Relaxed structures: Pb4SnSe2Te3

Films of Pb4SnSe2Te3 with (010) faces were cut to different thicknesses. Each has the bulk's composition, and bare surfaces. Indices refer to the conventional cell of the ordered crystal (C2/m). On the hexagonal axes of the simpler crystal in which Se and Te aren't told apart, (010) is of the type {11-20}. The in-plane lattice was held at the bulk's, and all atoms relaxed.

The (010) surface of Pb4SnSe2Te3 (C2/m), 4.4 Å film, relaxed in r2SCAN:
20
Lattice="18.535 0.0084 0 -1.0938 7.7128 0 0 0 15.2183" pbc="T T F"
Te 9.268 0.004 6.376
Te 12.737 3.111 6.458
Te 4.704 4.61 6.458
Sn -0.547 3.856 6.591
Pb 14.954 0.701 6.659
Pb 2.487 7.02 6.659
Pb 7.008 2.327 6.842
Pb 10.433 5.394 6.842
Se 1.444 1.531 6.866
Se 15.997 6.19 6.866
Pb 10.98 1.538 8.376
Se 16.544 2.334 8.352
Se 0.897 5.388 8.352
Pb 6.461 6.183 8.376
Sn 0 0 8.628
Pb 3.034 3.163 8.56
Pb 14.407 4.558 8.56
Te 5.251 0.754 8.761
Te 8.721 3.861 8.842
Te 12.19 6.967 8.761

The (010) surface of Pb4SnSe2Te3 (C2/m), 4.4 Å film, relaxed in PBEsol:
20
Lattice="18.295 0.0048 0 -1.0811 7.6044 0 0 0 15.2183" pbc="T T F"
Te 9.148 0.002 6.309
Te 12.561 3.085 6.384
Te 4.653 4.524 6.384
Pb 14.747 0.715 6.731
Sn -0.541 3.802 6.652
Pb 2.467 6.895 6.731
Se 1.426 1.501 6.777
Se 15.788 6.108 6.777
Pb 6.922 2.279 6.909
Pb 10.292 5.33 6.909
Pb 10.833 1.528 8.31
Pb 6.381 6.081 8.31
Se 16.328 2.306 8.442
Se 0.886 5.303 8.442
Pb 3.008 3.092 8.487
Pb 14.206 4.517 8.487
Sn 0 0 8.567
Te 5.194 0.722 8.834
Te 12.02 6.887 8.834
Te 8.607 3.805 8.909

The (010) surface of Pb4SnSe2Te3 (C2/m), 6.7 Å film, relaxed in r2SCAN:
30
Lattice="18.535 0.0084 0 -1.0938 7.7128 0 0 0 17.4367" pbc="T T F"
Te 12.74 3.283 6.403
Te 4.702 4.438 6.403
Pb 14.909 1.344 6.47
Pb 2.532 6.377 6.47
Te 9.268 0.004 6.558
Sn -0.547 3.856 6.672
Se 1.19 1.432 6.809
Se 16.251 6.289 6.809
Pb 7.013 1.992 6.894
Pb 10.428 5.729 6.894
Sn 0 0 8.718
Te 4.953 0.376 8.718
Pb 11.107 1.728 8.718
Se 16.583 2.435 8.718
Pb 2.917 2.855 8.718
Te 8.721 3.861 8.718
Pb 14.525 4.866 8.718
Se 0.859 5.286 8.718
Pb 6.335 5.993 8.718
Te 12.488 7.345 8.718
Pb 7.013 1.992 10.543
Pb 10.428 5.729 10.543
Se 1.19 1.432 10.627
Se 16.251 6.289 10.627
Sn -0.547 3.856 10.764
Te 9.268 0.004 10.879
Pb 14.909 1.344 10.967
Te 12.74 3.283 11.034
Te 4.702 4.438 11.034
Pb 2.532 6.377 10.967

The (010) surface of Pb4SnSe2Te3 (C2/m), 6.7 Å film, relaxed in PBEsol:
30
Lattice="18.295 0.0048 0 -1.0811 7.6044 0 0 0 17.4367" pbc="T T F"
Te 12.592 3.22 6.443
Te 4.622 4.389 6.443
Pb 14.789 1.259 6.497
Pb 2.424 6.351 6.497
Te 9.148 0.002 6.59
Sn -0.541 3.802 6.668
Se 1.207 1.409 6.798
Se 16.007 6.2 6.798
Pb 6.879 2.008 6.901
Pb 10.335 5.601 6.901
Sn 0 0 8.718
Te 4.873 0.399 8.718
Pb 10.942 1.657 8.718
Se 16.388 2.364 8.718
Pb 2.899 2.877 8.718
Te 8.607 3.805 8.718
Pb 14.315 4.733 8.718
Se 0.825 5.246 8.718
Pb 6.272 5.952 8.718
Te 12.341 7.21 8.718
Pb 6.879 2.008 10.535
Pb 10.335 5.601 10.535
Se 1.207 1.409 10.639
Se 16.007 6.2 10.639
Te 9.148 0.002 10.846
Sn -0.541 3.802 10.769
Pb 14.789 1.259 10.94
Pb 2.424 6.351 10.94
Te 12.592 3.22 10.993
Te 4.622 4.389 10.993

The (010) surface of Pb4SnSe2Te3 (C2/m), 8.9 Å film, relaxed in r2SCAN:
40
Lattice="18.535 0.0084 0 -1.0938 7.7128 0 0 0 19.655" pbc="T T F"
Te 9.268 0.004 6.203
Te 12.752 3.123 6.277
Te 4.69 4.599 6.277
Pb 14.987 0.731 6.557
Pb 7.024 2.34 6.607
Sn -0.547 3.856 6.647
Pb 10.417 5.381 6.607
Pb 2.454 6.991 6.557
Se 1.415 1.508 6.664
Se 16.026 6.213 6.664
Pb 10.983 1.55 8.242
Pb 6.458 6.171 8.242
Se 16.488 2.307 8.394
Pb 3.045 3.129 8.411
Pb 14.396 4.592 8.411
Se 0.954 5.414 8.394
Sn 0 0 8.468
Te 5.31 0.785 8.586
Te 8.721 3.861 8.65
Te 12.131 6.936 8.586
Te 9.268 0.004 11.005
Te 12.678 3.079 11.069
Te 4.763 4.642 11.069
Pb 14.943 0.736 11.244
Sn -0.547 3.856 11.187
Pb 2.498 6.985 11.244
Se 1.501 1.557 11.261
Se 15.941 6.164 11.261
Pb 7.005 2.315 11.413
Pb 10.436 5.406 11.413
Sn 0 0 13.008
Pb 10.964 1.525 13.048
Se 16.573 2.357 12.991
Se 0.868 5.365 12.991
Pb 6.477 6.196 13.048
Pb 3.001 3.134 13.099
Pb 14.44 4.587 13.099
Te 5.236 0.742 13.378
Te 12.205 6.979 13.378
Te 8.721 3.861 13.452

The (010) surface of Pb4SnSe2Te3 (C2/m), 8.9 Å film, relaxed in PBEsol:
40
Lattice="18.295 0.0048 0 -1.0811 7.6044 0 0 0 19.655" pbc="T T F"
Te 9.148 0.002 6.228
Te 12.583 3.075 6.301
Te 4.631 4.534 6.301
Pb 14.794 0.73 6.711
Se 1.389 1.487 6.675
Pb 6.94 2.311 6.713
Pb 10.274 5.298 6.713
Se 15.825 6.122 6.675
Pb 2.42 6.879 6.711
Sn -0.541 3.802 6.82
Pb 10.836 1.531 8.274
Pb 6.378 6.079 8.274
Pb 3.009 3.065 8.439
Pb 14.205 4.544 8.439
Sn 0 0 8.528
Se 16.27 2.271 8.601
Se 0.943 5.338 8.601
Te 5.261 0.779 8.712
Te 11.953 6.831 8.712
Te 8.607 3.805 8.776
Te 9.148 0.002 10.879
Te 12.494 3.028 10.943
Te 4.72 4.581 10.943
Se 1.484 1.536 11.054
Sn -0.541 3.802 11.127
Se 15.73 6.073 11.054
Pb 14.745 0.742 11.216
Pb 2.468 6.867 11.216
Pb 6.919 2.276 11.381
Pb 10.295 5.333 11.381
Sn 0 0 12.835
Pb 10.815 1.496 12.942
Pb 2.961 3.077 12.945
Pb 14.253 4.533 12.945
Pb 6.399 6.113 12.942
Se 16.365 2.32 12.98
Se 0.849 5.29 12.98
Te 5.171 0.732 13.354
Te 8.607 3.805 13.427
Te 12.043 6.877 13.354
